Magnetic moments of Ba2Mn3Ir (Ama2)

The starting structure is that of Eu2IrGa3 (P63/mmc), with Ga replaced by Mn, and Eu replaced by Ba.

Method
VASP relaxed the atoms and the lattice in PBE, with PBE PAW potentials (Mn_pv, Ba_sv_GW, Ir), a 520 eV cutoff, Gaussian smearing of 0.1 eV and 5×5×3 k-points along the computed cell's own vectors. The spins are collinear and spin–orbit coupling is left out, so no moment has an orbital part. An atom's moment is the part within a sphere round it, so the atoms' moments needn't add up to the cell's. In a test, such moments on V to Ni lay typically 0.2 to 0.4 μB from measured ordered moments. In a test, a search of spin orders like the one below ended with antiparallel spins for three in four known antiferromagnets, and with parallel ones for seven in eight ferromagnets.

Computing times, on virtual CPUs of a shared server
Method | k-points | Work | Runs | Total CPU time
PBE (VASP) | 5×5×3 | 1 cell of 12 atoms, relaxed | 13 | 7.3 h
A total includes any relaxation, mostly from another method's geometry, and further runs for band edges, spin states, other properties or references, whose cells and meshes can differ.

The PBE formation energy is against the pure elements, each relaxed by the same method, and has no fitted corrections. In a test on known compounds, such values lay typically 0.05 eV per atom from measured enthalpies, and over 0.18 in one case of ten.

Results
Net spin moment of the 12-atom cell: PBE gives 0.00 μB
Formation energy: PBE gives 0.296 eV/atom
Volume: PBE gives 24.09 Å³ per atom

In PBE the state given has antiparallel spins that cancel, and no gap or one of under 0.1 eV. Its spins started with sizes of 4 μB on Mn. The crystal was first relaxed from a start with parallel spins, and two other patterns of signs were then tried at that geometry. The lower lay 59 meV per atom of Mn below the first state, so it was relaxed in its turn and is the one given. The first had parallel spins, with a net moment of 21.46 μB for this cell. An order that wasn't tried may lie lower. The relaxation kept the symmetry of the atoms and their starting spins. Any distortions of under 0.02 Å were then averaged out. The crystal started in the space group P63/mmc and ended in Ama2. That change may belong to this one state at 0 K, and need not be seen in a sample.

As the formation energy is positive, the crystal is unstable against its elements in this method.

Structure
The crystal is orthorhombic (Ama2). Its 12-atom cell in JSON:
{"lattice_angstrom": [[6.0736, 0.0, 0.0], [-3.0368, 5.3952, 0.0], [0.0, 0.0, 8.8216]], "species": ["Mn", "Mn", "Mn", "Mn", "Mn", "Mn", "Ba", "Ba", "Ba", "Ba", "Ir", "Ir"], "fractional": [[0.8812, 0.7309, 0.25], [0.8673, 0.1511, 0.25], [0.1369, 0.8533, 0.75], [0.2836, 0.1467, 0.25], [0.7162, 0.8489, 0.75], [0.1503, 0.2691, 0.75], [0.3343, 0.6691, 0.4523], [0.6653, 0.3309, 0.9523], [0.3343, 0.6691, 0.0477], [0.6653, 0.3309, 0.5477], [0.9827, 0.0, 0.0], [0.9827, 0.0, 0.5]]}

Spin moments in μB, in the same order of atoms:
PBE: 3.59 3.56 3.73 −3.73 −3.56 −3.59 0.00 0.00 0.00 0.00 0.00 0.00